Relaxed structures: ZnO

The crystal structure of ZnO was changed from P42/mmc to rocksalt or C2/c. The composition was held, and the atoms and the lattice relaxed within each structure's symmetry.

ZnO (P42/mmc), unstable to distortion according to a learned potential, relaxed in PBE (Quantum ESPRESSO):
{"group": "P4_2/mmc", "cell": {"a": 3.025, "c": 5.411}, "sites": [["O", "2f", 0.5, 0.5, 0.25], ["Zn", "2c", 0, 0.5, 0]]}

ZnO (P42/mmc), unstable to distortion according to a learned potential, relaxed in AM05 (VASP):
{"group": "P4_2/mmc", "cell": {"a": 2.99, "c": 5.359}, "sites": [["O", "2f", 0.5, 0.5, 0.25], ["Zn", "2c", 0, 0.5, 0]]}
